Orthorhombic Na4Co4PAs3 from first principles

This crystal was built from Na4Mn4PAs3 (Pmm2; itself made from NaMnAs by substitution) by replacing Mn by Co.

How was it computed?
We optimised the atoms and lattice with plane-wave PBEsol, keeping the symmetry. For comparison we relaxed it with the machine-learned potential PET-OMat-S.

Computing times, on virtual CPUs of a shared Intel Xeon (Granite Rapids) server
Method | k-points | One run
PBEsol | 9×5×5 | 2 min on 2 CPUs
r2SCAN+rVV10 | 9×5×5 | 2.5 min on 1 CPU
PET-OMat-S | n/a | under 1 s on 1 CPU
One run is the wall time to compute the 12-atom cell from scratch, at fixed geometry with those k-points, plus any analysis of its bands, orbitals and charges, which differs between methods.

The density of states is a broadened average over interpolated bands, and can be 20% or more from the value at the Fermi level itself. The properties listed below are for a state with no moment on Co. The formation energy's elemental references include orthorhombic P.

Where are the atoms?
The crystal is orthorhombic, Pmm2 (No. 25), with a = 3.747 Å, b = 7.507 Å, c = 7.126 Å. Its sites are Na 2g (0, 0.262, 0.347), 1c (1/2, 0, 0.646), 1d (1/2, 1/2, 0.652); P 1d (1/2, 1/2, 0.165); Co 2h (1/2, 0.252, 0.005), 1a (0, 0, 0.005), 1b (0, 1/2, 0.005); As 2g (0, 0.249, 0.813), 1c (1/2, 0, 0.197).

What is known of its stability?
At 0 K, PET-OMat-S finds no imaginary vibration in a supercell of 24 atoms.

What does the calculation predict?
Property | Method and value
Formation energy (eV/atom) | PBEsol gives −0.384, PET-OMat-S gives −0.383
Volume per atom (Å³) | PBEsol gives 16.70, PET-OMat-S gives 17.36
Bulk modulus (GPa) | PET-OMat-S gives 41
Density of states within 0.4 eV of E_F (states/eV per atom) | PBEsol gives 0.68

It has no band gap in PBEsol, and the states at the Fermi level are mainly Co d.